Computed properties of Na2Ba6PN (P-3m1)

Na2Ba6PN was derived from NaBa3N (P63/mmc) by replacing 50% of the N by P in an ordered pattern.

How was it computed?
r2SCAN: meta-GGA DFT (VASP), gave the structure
PBEsol: plane-wave DFT (VASP), relaxed for itself
PET-OMat-S: machine-learned potential, relaxed for itself
WC: plane-wave DFT with the Wu-Cohen GGA (Quantum ESPRESSO), at the r2SCAN geometry

Computing times, on virtual CPUs of a shared Intel Xeon server
Method | k-points | One run
r2SCAN (VASP) | 4×4×5 | not given
r2SCAN (GPAW) | 4×4×5 | not given
PBEsol (VASP) | 4×4×5 | not given
WC (Quantum ESPRESSO) | 4×4×5 | 7.4 min on 2 CPUs
rSCAN (Quantum ESPRESSO) | 4×4×5 | 14 min on 6 CPUs
PET-OMat-S | n/a | under 1 s on 1 CPU
One run is the wall time to compute the 10-atom cell from scratch, at fixed geometry with those k-points, plus any analysis of its bands, orbitals and charges, which differs between methods.

The formation energy's elemental references include orthorhombic P. The density of states is a broadened average over interpolated bands, and can be 20% or more from the value at the Fermi level itself.

Where are the atoms?
data_Na2Ba6PN
_symmetry_space_group_name_H-M 'P-3m1'
_symmetry_Int_Tables_number 164
_cell_length_a 8.668
_cell_length_b 8.668
_cell_length_c 7.548
_cell_angle_alpha 90
_cell_angle_beta 90
_cell_angle_gamma 120
loop_
_atom_site_label
_atom_site_fract_x
_atom_site_fract_y
_atom_site_fract_z
P1 0 0 0
N1 0 0 0.5
Na1 0.3333 0.6667 0.2462
Ba1 0.2969 0.1484 0.2801

What does the calculation predict?
Method | Formation energy (eV/atom) | Volume per atom (Å³) | Bulk modulus (GPa) | Density of states within 0.4 eV of E_F (states/eV per atom)
r2SCAN | −0.469 | 49.11 | n/a | 0.86
PBEsol | −0.400 | 45.85 | n/a | 0.97
PET-OMat-S | −0.358 | 49.12 | 9 | n/a
WC | n/a | n/a | n/a | 0.98

It has no band gap in r2SCAN, and the states at the Fermi level are mainly Ba d and Ba p.

What is known of its stability?
At 0 K, PET-OMat-S finds no imaginary vibration in a supercell of 80 atoms. Its r2SCAN energy of mixing from NaBa3N and NaBa3P in the P63/mmc structure is +30 meV/atom.